Gd2Ni17Si9 (Fmmm)

The starting structure is that of Ce2Ni17Si9 (Fmmm), with Ce replaced by Gd.

Method
VASP relaxed the atoms and the lattice in PBE+U, with PBE PAW potentials (Si, Ni_pv, Gd), a 520 eV cutoff, Gaussian smearing of 0.1 eV, U = 6 eV on Gd f and 4×4×4 k-points along the computed cell's own vectors. The spins are collinear and spin–orbit coupling is left out, so no moment has an orbital part. An atom's moment is the part within a sphere round it, so the atoms' moments needn't add up to the cell's. In a test, a search of spin orders like the one below ended with antiparallel spins for three in four known antiferromagnets, and with parallel ones for seven in eight ferromagnets.

Computing times, on virtual CPUs of a shared server
Method | k-points | Work | Runs | Total CPU time
PBE+U (VASP) | 4×4×4 | 1 cell of 28 atoms, relaxed | 4 | 31 h
A total includes any relaxation, mostly from another method's geometry, and further runs for band edges, spin states, other properties or references, whose cells and meshes can differ.

The PBE+U formation energy is against the pure elements, each relaxed by the same method, and has no fitted corrections. In a test on known compounds, such values lay typically 0.05 eV per atom from measured enthalpies, and over 0.18 in one case of ten. It doesn't show whether the crystal is stable against other compounds.

Results
Property | Method and value
Net spin moment of the 28-atom cell | PBE+U gives 14.32 μB
Formation energy | PBE+U gives −0.589 eV/atom
Volume | PBE+U gives 12.41 Å³ per atom

In PBE+U the state given has parallel spins, and no gap or one of under 0.1 eV. Its spins started with sizes of 1.5 μB on Ni and 7 μB on Gd. The crystal was first relaxed from a start with the spin of Gd opposed to those of the 3d metals, and two other patterns of signs were then tried at that geometry. The first state is the one given. The nearest other had antiparallel spins that cancel, and lay within 1 meV per atom of Gd of it, above or below. So small a difference leaves the true order open. The relaxation kept the symmetry of the atoms and their starting spins. Any distortions of under 0.02 Å were then averaged out.

Structure
The crystal is orthorhombic, Fmmm (No. 69), with a = 10.825 Å, b = 11.251 Å, c = 11.413 Å. These and the sites are of the conventional cell, and the computed one has 28 atoms.

Element | Site | Position | Spin moment in PBE+U (μB)
Si | 16m | 0, 0.1805, 0.1232 | 0.00
Si | 16n | 0.3266, 0, 0.1176 | 0.00
Si | 4a | 0, 0, 0 | 0.00
Ni | 16o | 0.1728, 0.1135, 0 | 0.00
Ni | 16o | 0.1166, 0.3188, 0 | 0.00
Ni | 16m | 0, 0.1261, 0.3164 | 0.00
Ni | 16n | 0.1271, 0, 0.1842 | −0.01
Ni | 4b | 0, 0, 1/2 | 0.02
Gd | 8f | 1/4, 1/4, 1/4 | 6.89